Relaxed structures: InMn2GaO6

In InMn2GaO6, one O atom in 24 (3-fold site) was replaced by N, F or Cl. All runs used one cell of 40 atoms, in which the atoms and the lattice relaxed.

InMn2GaO6 (R3), spin-polarized, relaxed in r2SCAN+rVV10:
{"group": "R3", "cell": {"a": 5.114, "c": 13.967}, "sites": [["Ga", "3a", 0, 0, 0.6939], ["In", "3a", 0, 0, 0.2074], ["Mn", "3a", 0, 0, 0.4862], ["Mn", "3a", 0, 0, 0], ["O", "9b", 0.0121, 0.6254, 0.2633], ["O", "9b", 0.0373, 0.3611, 0.7531]]}

N substituting for O (3-fold site) in InMn2GaO6 (R3), 1 in 24, spin-polarized, relaxed in r2SCAN:
40
Lattice="5.1327 -2.9542 4.6713 0.0134 5.8816 4.6394 -5.1337 -2.9703 4.6622" pbc="T T T"
Mn -2.563 -1.49 2.537
Mn 2.567 -1.492 2.51
Mn 0.002 2.926 2.509
O 1.771 0.14 3.447
O -1.035 1.42 3.445
O -0.739 -1.609 3.479
Ga 0.007 -0.016 4.279
Mn 2.57 1.462 4.655
O -1.642 -3.223 5.644
O -4.508 -1.445 5.636
O -1.547 0.178 5.64
O 3.596 0.168 5.623
O 0.941 1.235 5.618
O -1.961 2.995 5.596
O 1.033 4.573 5.614
O 3.512 -3.195 5.66
O 0.583 -1.355 5.725
In -2.557 -1.502 6.411
In 2.557 -1.489 6.407
In -0.008 2.937 6.418
Mn -0.006 0.019 7.175
N -0.73 1.549 8.047
O -0.733 -4.57 8.123
O 1.757 -2.803 8.12
O -1.011 -1.499 8.11
O -3.314 -0.179 8.106
O 1.799 -0.131 8.096
O 4.337 1.614 8.103
O -3.577 2.864 8.096
O 1.592 2.926 8.157
Ga 0.003 -2.97 8.938
Ga -2.52 1.421 8.888
Ga 2.586 1.462 8.939
Mn 2.559 -1.491 9.317
Mn -5.11 2.901 9.304
Mn 0.013 2.862 9.3
O 0.934 -1.737 10.294
O -1.956 0.004 10.316
O 1.042 1.63 10.316
In 0.006 -0.031 11.078

N substituting for O (3-fold site) in InMn2GaO6 (R3), 1 in 24, spin-polarized, relaxed in PBEsol:
40
Lattice="5.1312 -2.9564 4.627 0.0087 5.8747 4.5936 -5.1272 -2.964 4.6179" pbc="T T T"
Mn 2.566 -1.493 2.447
Mn -0.003 2.922 2.447
Mn -2.56 -1.485 2.469
O -0.791 -1.602 3.441
O 1.794 0.097 3.402
O -1.01 1.458 3.408
Ga 0.009 -0.017 4.211
Mn 2.568 1.454 4.621
Mn 0.019 5.86 4.611
O -1.639 -3.238 5.627
O 3.508 -3.22 5.633
O -4.528 -1.427 5.614
O -1.517 0.19 5.621
O 3.614 0.174 5.603
O 0.945 1.201 5.586
O -1.985 3.009 5.576
O 1.052 4.572 5.589
O 0.572 -1.372 5.662
In -2.552 -1.492 6.34
In 2.55 -1.49 6.334
In -0.012 2.921 6.348
Mn -0.011 0.021 7.089
O -0.78 -4.573 8.04
O 1.783 -2.848 8.037
O -0.99 -1.472 8.036
O -3.355 -0.176 8.02
O 1.76 -0.138 8.012
N -0.707 1.539 7.983
O 4.359 1.562 8.021
O -3.556 2.911 8.015
O 1.609 2.964 8.065
Ga 0.003 -2.972 8.819
Ga -2.514 1.426 8.759
Ga 2.578 1.457 8.814
Mn 2.562 -1.495 9.241
Mn 0.005 2.865 9.22
O 0.936 -1.765 10.225
O -1.972 0.02 10.246
O 1.06 1.643 10.239
In 0.008 -0.032 10.955

F substituting for O (3-fold site) in InMn2GaO6 (R3), 1 in 24, spin-polarized, relaxed in r2SCAN:
40
Lattice="5.1134 -2.9394 4.6673 0.0117 5.9702 4.7127 -5.1673 -2.984 4.6984" pbc="T T T"
Mn -2.593 -1.491 2.57
Mn 2.546 -1.481 2.607
Mn 0.012 2.999 2.565
O -0.733 -1.635 3.467
O 1.758 0.225 3.469
O -1.02 1.443 3.489
Ga 0.008 0.006 4.309
Mn 0.016 -2.937 4.748
Mn 5.088 -2.91 4.664
Mn -2.569 1.48 4.715
O -1.703 -3.234 5.617
O 3.461 -3.171 5.634
O -4.551 -1.429 5.681
O 0.719 -1.279 5.665
O -1.556 0.148 5.66
O 3.602 0.248 5.667
O 0.909 1.331 5.671
O -1.933 3.023 5.703
O 0.995 4.717 5.719
In -2.593 -1.504 6.46
In 2.619 -1.437 6.476
In 0.017 3.041 6.464
Mn 0.035 -0.063 7.173
F -1.022 1.555 8.022
O -1.058 -1.505 8.149
O 1.499 2.89 8.142
O -0.769 -4.543 8.163
O 1.726 -2.762 8.163
O -3.343 -0.088 8.199
O 1.828 -0.091 8.18
O 4.312 1.721 8.175
O -3.63 2.941 8.2
Ga -0.029 -2.928 9.008
Ga 2.55 1.505 9.016
Ga -2.707 1.506 9.118
Mn -2.611 -1.449 9.384
O 0.907 -1.682 10.358
O -1.975 0.086 10.351
O 1.002 1.66 10.371
In -0.034 0.024 11.17

F substituting for O (3-fold site) in InMn2GaO6 (R3), 1 in 24, spin-polarized, relaxed in PBEsol:
40
Lattice="5.1093 -2.9377 4.6242 0.0066 5.9704 4.677 -5.1638 -2.9768 4.6592" pbc="T T T"
Mn -2.593 -1.489 2.503
Mn 2.549 -1.476 2.542
Mn 0.014 3.005 2.503
O -0.771 -1.636 3.431
O 1.782 0.19 3.442
O -0.994 1.49 3.458
Ga 0.003 0.011 4.231
Mn 5.08 -2.903 4.634
Mn 0.01 -2.928 4.704
Mn -2.57 1.482 4.692
Mn 2.553 1.537 4.669
O -1.687 -3.237 5.582
O 3.454 -3.196 5.617
O 0.697 -1.298 5.627
O -1.53 0.152 5.64
O 3.623 0.258 5.646
O -4.565 -1.409 5.662
O 0.882 1.283 5.683
O -1.963 3.045 5.688
O 1.012 4.738 5.708
In -2.593 -1.499 6.404
In 2.622 -1.438 6.415
In 0.012 3.044 6.387
Mn 0.034 -0.062 7.057
F -0.993 1.521 7.975
O -0.811 -4.53 8.089
O 1.753 -2.803 8.085
O -1.014 -1.45 8.057
O -3.395 -0.079 8.137
O 1.772 -0.088 8.093
O 4.323 1.687 8.105
O 1.504 2.94 8.081
O -3.613 2.987 8.126
Ga -0.025 -2.917 8.895
Ga 2.54 1.506 8.905
Ga -2.718 1.518 9.019
O 0.901 -1.697 10.298
O -2.007 0.11 10.307
O 0.999 1.681 10.294
In -0.042 0.031 11.069

Cl substituting for O (3-fold site) in InMn2GaO6 (R3), 1 in 24, spin-polarized, relaxed in r2SCAN:
40
Lattice="5.1336 -2.9073 4.6207 -0.0389 6.0294 4.8005 -5.2924 -2.9534 4.7652" pbc="T T T"
Mn -2.659 -1.485 2.629
Mn -0.005 3.082 2.588
Mn 2.555 -1.455 2.677
O -0.761 -1.595 3.486
O 1.736 0.281 3.497
O -1.061 1.517 3.53
Ga -0.05 0.063 4.259
Mn 5.078 -2.833 4.61
Mn -0.029 -2.887 4.79
Mn -2.658 1.524 4.765
Mn 2.515 1.6 4.775
O 3.457 -3.104 5.582
O -1.692 0.116 5.637
O 3.656 0.299 5.637
O -1.818 -3.187 5.665
O -4.67 -1.366 5.749
O 0.738 -1.27 5.662
O -2.01 3.094 5.749
O 0.703 1.249 5.819
O 0.888 4.833 5.869
In 2.675 -1.381 6.473
In -0.035 3.109 6.496
In -2.719 -1.48 6.552
Mn 0.042 -0.157 7.026
O -0.984 -1.461 7.984
Cl -1.083 1.446 8.138
O -0.853 -4.447 8.188
O 1.693 -2.68 8.165
O 1.802 -0.019 8.171
O 4.275 1.832 8.217
O 1.429 2.996 8.246
O -3.601 0.003 8.426
O -3.824 3.039 8.362
Ga -0.086 -2.826 9.023
Ga 2.493 1.589 9.058
Ga -3 1.602 9.382
O 0.815 -1.554 10.38
O 0.924 1.771 10.499
O -2.177 0.17 10.57
In -0.175 0.142 11.253

Cl substituting for O (3-fold site) in InMn2GaO6 (R3), 1 in 24, spin-polarized, relaxed in PBEsol:
40
Lattice="5.1164 -2.9083 4.5803 -0.047 6.0318 4.7679 -5.2743 -2.9446 4.7293" pbc="T T T"
Mn -0.007 3.081 2.531
Mn -2.644 -1.479 2.559
Mn 2.548 -1.448 2.589
O -0.802 -1.583 3.46
O 1.757 0.248 3.462
O -1.022 1.568 3.49
Ga -0.046 0.077 4.2
Mn 5.049 -2.838 4.582
Mn -0.035 -2.867 4.75
Mn 2.514 1.592 4.723
Mn -2.655 1.532 4.76
O -1.806 -3.196 5.648
O 3.438 -3.138 5.574
O 0.715 -1.291 5.619
O -1.635 0.142 5.639
O 3.637 0.306 5.63
O -4.675 -1.352 5.727
O 0.739 1.252 5.753
O -2.036 3.115 5.754
O 0.898 4.843 5.846
In 2.654 -1.392 6.43
In -0.036 3.102 6.418
In -2.708 -1.466 6.481
Mn 0.033 -0.152 6.969
O -1.011 -1.429 7.975
O -0.899 -4.445 8.122
O 1.705 -2.719 8.111
O 1.741 -0.017 8.107
Cl -1.024 1.456 8.126
O 4.275 1.796 8.153
O 1.434 3.04 8.171
O -3.61 0.008 8.325
O -3.802 3.09 8.287
Ga -0.089 -2.832 8.933
Ga 2.474 1.591 8.958
Ga -3.009 1.618 9.264
O 0.786 -1.581 10.354
O 0.919 1.798 10.431
O -2.2 0.176 10.488
In -0.189 0.153 11.16

Cl substituting for O (3-fold site) in InMn2GaO6 (R3), 1 in 24, spin-polarized, relaxed in r2SCAN+rVV10:
40
Lattice="5.1224 -2.9037 4.6005 -0.0378 6.0163 4.7749 -5.2752 -2.9476 4.7394" pbc="T T T"
Mn -2.649 -1.483 2.609
Mn -0.005 3.076 2.571
Mn 2.55 -1.453 2.66
O -0.761 -1.594 3.465
O 1.738 0.275 3.476
O -1.05 1.52 3.511
Ga -0.045 0.061 4.23
Mn 5.067 -2.829 4.595
Mn -2.646 1.523 4.743
Mn -0.027 -2.883 4.767
Mn 2.512 1.594 4.752
O -1.809 -3.181 5.642
O 3.45 -3.109 5.564
O 0.739 -1.273 5.631
O -1.68 0.115 5.609
O 3.649 0.299 5.616
O -4.66 -1.359 5.726
O -2.007 3.088 5.731
O 0.707 1.245 5.791
O 0.89 4.828 5.847
In 2.67 -1.382 6.44
In -2.711 -1.474 6.517
In -0.03 3.102 6.456
Mn 0.045 -0.158 6.99
O -0.981 -1.455 7.952
O -0.847 -4.442 8.143
O 1.694 -2.682 8.127
O 1.794 -0.022 8.13
Cl -1.075 1.441 8.099
O 4.273 1.82 8.178
O 1.429 2.987 8.2
O -3.809 3.037 8.314
O -3.588 0.003 8.379
Ga -0.082 -2.825 8.973
Ga 2.489 1.582 9.008
Ga -2.989 1.601 9.327
O 0.818 -1.559 10.336
O 0.927 1.764 10.445
O -2.174 0.17 10.518
In -0.171 0.139 11.192
